Computed properties of Lu4CS2 (Cmmm)

Lu4CS2 was modelled from Y4CS2 (Cmmm) by replacing Y by Lu.

Method
The geometry is from r2SCAN (our DFT code, 500 eV cutoff) under symmetry constraints. Values from PBEsol (our DFT code) and the machine-learned potential SevenNet-l3i5 follow a separate relaxation.

Computing times, on virtual CPUs of a shared AMD EPYC server
Method | k-points | One run
r2SCAN (our DFT code) | 6×6×10 | 77 s on 1 CPU
PBEsol (our DFT code) | 6×6×10 | 52 s on 1 CPU
MS-B86bl (VASP) | 6×6×10 | not given
r2SCAN+SOC (our DFT code) | 6×6×10 | 95 s on 2 CPUs
HSE06 (our DFT code) | 5×5×8 | 74 s on 4 CPUs
HSE03 (our DFT code) | 5×5×8 | 67 s on 4 CPUs
SevenNet-l3i5 | n/a | under 1 s on 1 CPU
One run is the wall time to compute the 7-atom cell from scratch, at fixed geometry with those k-points, plus any analysis of its bands, orbitals and charges, which differs between methods.

The formation energy's elemental references include diamond-cubic C and the S8 molecule. The resistivity is only the part that phonons cause in a perfect, ordered crystal, by the Boltzmann equation with harmonic phonons and no thermal expansion. In tests, half of 74 compounds measured 1.1 to 2 times r2SCAN's value, or 1.2 to 2.1 times PBEsol's, in part from their defects. A quarter measured more, carbides often several times as much, and a few about a third less than was computed. The mean over directions is the inverse of the mean conductivity, and is near a polycrystal's value.

Structure
{"space_group": "Cmmm (No. 65)", "abc_angstrom": [7.448, 10.519, 3.666], "angles": [90, 90, 90], "sites": [["C", "2c", 0, 0.5, 0.5], ["S", "4e", 0.25, 0.25, 0], ["Lu", "4g", 0.2782, 0, 0], ["Lu", "4j", 0, 0.2724, 0.5]]}

Properties
Formation energy (eV/atom): r2SCAN gives −1.480, PBEsol gives −1.335, SevenNet-l3i5 gives −1.215
Volume per atom (Å³): r2SCAN gives 20.52, PBEsol gives 19.93, SevenNet-l3i5 gives 21.37
Resistivity from phonons at 300 K (mean over directions), in μΩ cm: r2SCAN gives 28.0, PBEsol gives 24.2
Bulk modulus (GPa): PBEsol gives 92, SevenNet-l3i5 gives 59

It has no band gap in r2SCAN, and the states at the Fermi level are mainly Lu d. It has none in HSE06 or HSE03 either.

Stability
At 0 K, r2SCAN finds no imaginary vibration in a supercell of 112 atoms.